NbMo3Co8 (P-4m2)

This crystal was built from NbCo2 (Fd-3m) by replacing 75% of the Nb by Mo in an ordered pattern.

How was it computed?
We optimised the atoms and lattice with plane-wave PBE, keeping the symmetry. We then ran r2SCAN on the result. For comparison we relaxed it with the machine-learned potential MACE-MPA-0.

Computing times, on virtual CPUs of a shared Intel Xeon (Granite Rapids) server
Method | k-points | One run
PBE | 7×7×5 | 94 s on 6 CPUs
r2SCAN | 7×7×5 | 6.2 min on 2 CPUs
MACE-MPA-0 | n/a | under 1 s on 1 CPU
One run is the wall time to compute the 12-atom cell from scratch, at fixed geometry with those k-points, plus any analysis of its bands, orbitals and charges, which differs between methods.

The density of states is a broadened average over interpolated bands, and can be 20% or more from the value at the Fermi level itself. The spins were started parallel, and another order may lie lower.

What does the calculation predict?
Property | PBE | MACE-MPA-0 | r2SCAN
Formation energy (eV/atom) | −0.017 | −0.014 | n/a
Spin moment per atom (μB) | 0.46 | n/a | 1.30
Volume per atom (Å³) | 12.26 | 12.23 | n/a
Bulk modulus (GPa) | n/a | 206 | n/a
Density of states within 0.4 eV of E_F (states/eV per atom) | 1.61 | n/a | 1.05

It has no band gap in PBE, and the states at the Fermi level are mainly Co d.

What is known of its stability?
At 0 K, MACE-MPA-0 finds no imaginary vibration in a supercell of 48 atoms.

Where are the atoms?
Tetragonal, P-4m2 (No. 115), with a = 4.701 Å, c = 6.658 Å
Co 4j (0.248, 0, 0.125), 4k (1/2, 0.249, 0.375)
Mo 2g (0, 1/2, 0.266), 1d (0, 0, 1/2)
Nb 1b (1/2, 1/2, 0)